Monoclinic Mg3SeTe2 from first principles

Mg3SeTe2 was built from Cd3SeTe2 (C2/m; itself made from CdTe by substitution) by replacing Cd by Mg.

Method
VASP relaxed the cell in r2SCAN, with PBE PAW potentials (Mg, Se, Te), a 450 eV cutoff, Gaussian smearing of 0.1 eV. A copy was also relaxed with PBEsol (VASP) and the machine-learned potential PET-MAD-S 1.6.

Computing times, on virtual CPUs of a shared server
Method | k-points | One run
r2SCAN (VASP) | 7×5×7 | 5.3 min on 8 CPUs
PBEsol (VASP) | 7×5×7 | 4.3 min on 2 CPUs
PET-MAD-S 1.6 | n/a | under 1 s on 1 CPU
One run is the wall time to compute the 12-atom cell from scratch, at fixed geometry with those k-points, plus any analysis of its bands, orbitals and charges, which differs between methods.

Spin-orbit coupling is left out of the properties listed below, though the crystal holds Te.

Structure
data_Mg3SeTe2
_symmetry_space_group_name_H-M 'C2/m'
_symmetry_Int_Tables_number 12
_cell_length_a 21.264
_cell_length_b 4.095
_cell_length_c 7.098
_cell_angle_alpha 90
_cell_angle_beta 109.43
_cell_angle_gamma 90
loop_
_atom_site_label
_atom_site_fract_x
_atom_site_fract_y
_atom_site_fract_z
Se1 0.3322 0 0.5021
Mg1 0.0867 0 0.255
Mg2 0.2462 0 0.7211
Mg3 0.4128 0 0.2491
Te1 0.1699 0 0.0052
Te2 0 0.5 0
Te3 0 0 0.5

Stability
At 0 K, PET-MAD-S 1.6 finds no imaginary vibration in a supercell of 24 atoms.

Properties
Band gap (eV): r2SCAN gives 0.99, PBEsol gives 0.44
Formation energy (eV/atom): r2SCAN gives −1.112, PBEsol gives −0.947, PET-MAD-S 1.6 gives −1.125
Volume per atom (Å³): r2SCAN gives 24.29, PBEsol gives 23.89, PET-MAD-S 1.6 gives 24.32
Bulk modulus (GPa): PET-MAD-S 1.6 gives 50
Harmonic-mean hole mass (m_e): r2SCAN gives 0.36, PBEsol gives 0.30

In r2SCAN the gap is indirect; the valence edge is mainly Te p; the conduction edge is mainly Mg s.